Relaxed structures: LaSO

Biaxial strain was applied to LaSO in the (010) plane. Positive strain is tensile. The atoms and the rest of the lattice relaxed, so that the only stress is the imposed one.

LaSO (Cmce), relaxed in PBEsol+D3(BJ) (SIESTA):
{"group": "Cmce", "cell": {"a": 13.087, "b": 5.827, "c": 5.824}, "sites": [["La", "8d", 0.1595, 0, 0.5], ["O", "8e", 0.25, 0.2466, 0.25], ["S", "8f", 0, 0.1289, 0.8709]]}

LaSO (Cmce), -1.2% biaxial strain in the (010) plane, relaxed in r2SCAN (VASP):
{"group": "Cmce", "cell": {"a": 13.095, "b": 5.997, "c": 5.868}, "sites": [["La", "8d", 0.1609, 0, 0.5], ["O", "8e", 0.25, 0.2438, 0.25], ["S", "8f", 0, 0.1237, 0.8749]]}

LaSO (Cmce), -1.2% biaxial strain in the (010) plane, relaxed in PBEsol (VASP):
{"group": "Cmce", "cell": {"a": 12.989, "b": 5.923, "c": 5.793}, "sites": [["La", "8d", 0.1601, 0, 0.5], ["O", "8e", 0.25, 0.245, 0.25], ["S", "8f", 0, 0.1261, 0.8729]]}

LaSO (Cmce), -1.2% biaxial strain in the (010) plane, relaxed in SCAN (VASP):
{"group": "Cmce", "cell": {"a": 13.077, "b": 5.986, "c": 5.855}, "sites": [["La", "8d", 0.1609, 0, 0.5], ["O", "8e", 0.25, 0.2438, 0.25], ["S", "8f", 0, 0.1237, 0.8743]]}

LaSO (Cmce), -1.2% biaxial strain in the (010) plane, relaxed in PBEsol+D3(BJ) (SIESTA):
{"group": "Cmce", "cell": {"a": 12.93, "b": 5.884, "c": 5.754}, "sites": [["La", "8d", 0.1592, 0, 0.5], ["O", "8e", 0.25, 0.2463, 0.25], ["S", "8f", 0, 0.1285, 0.8709]]}

LaSO (Cmce), -2.4% biaxial strain in the (010) plane, relaxed in r2SCAN (VASP):
{"group": "Cmce", "cell": {"a": 12.936, "b": 6.052, "c": 5.797}, "sites": [["La", "8d", 0.1606, 0, 0.5], ["O", "8e", 0.25, 0.2434, 0.25], ["S", "8f", 0, 0.1234, 0.8748]]}

LaSO (Cmce), -2.4% biaxial strain in the (010) plane, relaxed in PBEsol (VASP):
{"group": "Cmce", "cell": {"a": 12.832, "b": 5.98, "c": 5.723}, "sites": [["La", "8d", 0.1599, 0, 0.5], ["O", "8e", 0.25, 0.2447, 0.25], ["S", "8f", 0, 0.1258, 0.873]]}

LaSO (Cmce), -2.4% biaxial strain in the (010) plane, relaxed in SCAN (VASP):
{"group": "Cmce", "cell": {"a": 12.918, "b": 6.041, "c": 5.784}, "sites": [["La", "8d", 0.1607, 0, 0.5], ["O", "8e", 0.25, 0.2434, 0.25], ["S", "8f", 0, 0.1234, 0.8742]]}

LaSO (Cmce), -2.4% biaxial strain in the (010) plane, relaxed in PBEsol+D3(BJ) (SIESTA):
{"group": "Cmce", "cell": {"a": 12.773, "b": 5.942, "c": 5.685}, "sites": [["La", "8d", 0.159, 0, 0.5], ["O", "8e", 0.25, 0.2459, 0.25], ["S", "8f", 0, 0.1284, 0.8714]]}

LaSO (Cmce), -3.6% biaxial strain in the (010) plane, relaxed in r2SCAN (VASP):
{"group": "Cmce", "cell": {"a": 12.777, "b": 6.11, "c": 5.725}, "sites": [["La", "8d", 0.1604, 0, 0.5], ["O", "8e", 0.25, 0.243, 0.25], ["S", "8f", 0, 0.1232, 0.875]]}

LaSO (Cmce), -3.6% biaxial strain in the (010) plane, relaxed in PBEsol (VASP):
{"group": "Cmce", "cell": {"a": 12.674, "b": 6.039, "c": 5.652}, "sites": [["La", "8d", 0.1596, 0, 0.5], ["O", "8e", 0.25, 0.2443, 0.25], ["S", "8f", 0, 0.1258, 0.8734]]}

LaSO (Cmce), -3.6% biaxial strain in the (010) plane, relaxed in SCAN (VASP):
{"group": "Cmce", "cell": {"a": 12.759, "b": 6.099, "c": 5.713}, "sites": [["La", "8d", 0.1605, 0, 0.5], ["O", "8e", 0.25, 0.2431, 0.25], ["S", "8f", 0, 0.1233, 0.8745]]}

LaSO (Cmce), -3.6% biaxial strain in the (010) plane, relaxed in PBEsol+D3(BJ) (SIESTA):
{"group": "Cmce", "cell": {"a": 12.616, "b": 6.003, "c": 5.615}, "sites": [["La", "8d", 0.1588, 0, 0.5], ["O", "8e", 0.25, 0.2455, 0.25], ["S", "8f", 0, 0.1285, 0.8721]]}

LaSO (Cmce), -3.6% biaxial strain in the (010) plane, other dimensions held, relaxed in r2SCAN (VASP):
{"group": "Cmce", "cell": {"a": 12.777, "b": 5.944, "c": 5.725}, "sites": [["La", "8d", 0.1592, 0, 0.5], ["O", "8e", 0.25, 0.2443, 0.25], ["S", "8f", 0, 0.125, 0.8744]]}

LaSO (Cmce), -3.6% biaxial strain in the (010) plane, other dimensions held, relaxed in PBEsol (VASP):
{"group": "Cmce", "cell": {"a": 12.674, "b": 5.868, "c": 5.652}, "sites": [["La", "8d", 0.1585, 0, 0.5], ["O", "8e", 0.25, 0.2455, 0.25], ["S", "8f", 0, 0.1275, 0.8725]]}

LaSO (Cmce), -3.6% biaxial strain in the (010) plane, other dimensions held, relaxed in SCAN (VASP):
{"group": "Cmce", "cell": {"a": 12.759, "b": 5.932, "c": 5.713}, "sites": [["La", "8d", 0.1594, 0, 0.5], ["O", "8e", 0.25, 0.2445, 0.25], ["S", "8f", 0, 0.1251, 0.874]]}

LaSO (Cmce), -3.6% biaxial strain in the (010) plane, other dimensions held, relaxed in PBEsol+D3(BJ) (SIESTA):
{"group": "Cmce", "cell": {"a": 12.616, "b": 5.827, "c": 5.615}, "sites": [["La", "8d", 0.1577, 0, 0.5], ["O", "8e", 0.25, 0.2464, 0.25], ["S", "8f", 0, 0.1298, 0.8708]]}
